Relaxed structures: TiMnTe4

Biaxial strain was applied to TiMnTe4 in the (100) plane. Positive strain is tensile. Indices refer to the conventional cell of the ordered crystal (C2/m). On the hexagonal axes of the simpler crystal in which Ti and Mn aren't told apart, (100) is of the type {0001}. The atoms and the rest of the lattice relaxed, so that the only stress is the imposed one.

TiMnTe4 (C2/m), spin-polarized, relaxed in rev-vdW-DF2 (VASP):
{"group": "C2/m", "cell": {"a": 14.341, "b": 3.754, "c": 6.46, "beta": 116.38}, "sites": [["Mn", "2a", 0, 0, 0], ["Te", "4i", 0.1277, 0.5, 0.9678], ["Te", "4i", 0.1303, 0, 0.455], ["Ti", "2d", 0, 0.5, 0.5]]}

TiMnTe4 (C2/m), -1.6% biaxial strain in the (100) plane, spin-polarized, relaxed in r2SCAN+rVV10 (VASP):
{"group": "C2/m", "cell": {"a": 14.605, "b": 3.792, "c": 6.503, "beta": 116.08}, "sites": [["Mn", "2a", 0, 0, 0], ["Te", "4i", 0.1267, 0.5, 0.9611], ["Te", "4i", 0.1271, 0, 0.4554], ["Ti", "2d", 0, 0.5, 0.5]]}

TiMnTe4 (C2/m), -1.6% biaxial strain in the (100) plane, spin-polarized, relaxed in rev-vdW-DF2 (VASP):
{"group": "C2/m", "cell": {"a": 14.523, "b": 3.693, "c": 6.356, "beta": 115.42}, "sites": [["Mn", "2a", 0, 0, 0], ["Te", "4i", 0.127, 0.5, 0.9677], ["Te", "4i", 0.1299, 0, 0.4539], ["Ti", "2d", 0, 0.5, 0.5]]}

TiMnTe4 (C2/m), -0.8% biaxial strain in the (100) plane, spin-polarized, relaxed in r2SCAN+rVV10 (VASP):
{"group": "C2/m", "cell": {"a": 14.499, "b": 3.823, "c": 6.556, "beta": 116.56}, "sites": [["Mn", "2a", 0, 0, 0], ["Te", "4i", 0.1268, 0.5, 0.9611], ["Te", "4i", 0.1272, 0, 0.4558], ["Ti", "2d", 0, 0.5, 0.5]]}

TiMnTe4 (C2/m), -0.8% biaxial strain in the (100) plane, spin-polarized, relaxed in rev-vdW-DF2 (VASP):
{"group": "C2/m", "cell": {"a": 14.427, "b": 3.723, "c": 6.408, "beta": 115.88}, "sites": [["Mn", "2a", 0, 0, 0], ["Te", "4i", 0.1274, 0.5, 0.9678], ["Te", "4i", 0.1301, 0, 0.4544], ["Ti", "2d", 0, 0.5, 0.5]]}

TiMnTe4 (C2/m), +0.8% biaxial strain in the (100) plane, spin-polarized, relaxed in r2SCAN+rVV10 (VASP):
{"group": "C2/m", "cell": {"a": 14.31, "b": 3.884, "c": 6.662, "beta": 117.48}, "sites": [["Mn", "2a", 0, 0, 0], ["Te", "4i", 0.1269, 0.5, 0.9607], ["Te", "4i", 0.1273, 0, 0.4562], ["Ti", "2d", 0, 0.5, 0.5]]}

TiMnTe4 (C2/m), +0.8% biaxial strain in the (100) plane, spin-polarized, relaxed in rev-vdW-DF2 (VASP):
{"group": "C2/m", "cell": {"a": 14.26, "b": 3.783, "c": 6.511, "beta": 116.83}, "sites": [["Mn", "2a", 0, 0, 0], ["Te", "4i", 0.128, 0.5, 0.9674], ["Te", "4i", 0.1303, 0, 0.4553], ["Ti", "2d", 0, 0.5, 0.5]]}

TiMnTe4 (C2/m), +1.6% biaxial strain in the (100) plane, spin-polarized, relaxed in r2SCAN+rVV10 (VASP):
{"group": "C2/m", "cell": {"a": 14.228, "b": 3.915, "c": 6.714, "beta": 117.85}, "sites": [["Mn", "2a", 0, 0, 0], ["Te", "4i", 0.1268, 0.5, 0.9601], ["Te", "4i", 0.1273, 0, 0.4561], ["Ti", "2d", 0, 0.5, 0.5]]}

TiMnTe4 (C2/m), +1.6% biaxial strain in the (100) plane, spin-polarized, relaxed in rev-vdW-DF2 (VASP):
{"group": "C2/m", "cell": {"a": 14.185, "b": 3.813, "c": 6.563, "beta": 117.29}, "sites": [["Mn", "2a", 0, 0, 0], ["Te", "4i", 0.1281, 0.5, 0.9671], ["Te", "4i", 0.1302, 0, 0.4556], ["Ti", "2d", 0, 0.5, 0.5]]}

TiMnTe4 (C2/m), +1.6% biaxial strain in the (100) plane, other dimensions held, spin-polarized, relaxed in r2SCAN+rVV10 (VASP):
{"group": "C2/m", "cell": {"a": 14.444, "b": 3.915, "c": 6.714, "beta": 117.4}, "sites": [["Mn", "2a", 0, 0, 0], ["Te", "4i", 0.1248, 0.5, 0.9582], ["Te", "4i", 0.1256, 0, 0.4546], ["Ti", "2d", 0, 0.5, 0.5]]}

TiMnTe4 (C2/m), +1.6% biaxial strain in the (100) plane, other dimensions held, spin-polarized, relaxed in rev-vdW-DF2 (VASP):
{"group": "C2/m", "cell": {"a": 14.389, "b": 3.813, "c": 6.563, "beta": 116.74}, "sites": [["Mn", "2a", 0, 0, 0], ["Te", "4i", 0.1262, 0.5, 0.9648], ["Te", "4i", 0.1286, 0, 0.4535], ["Ti", "2d", 0, 0.5, 0.5]]}
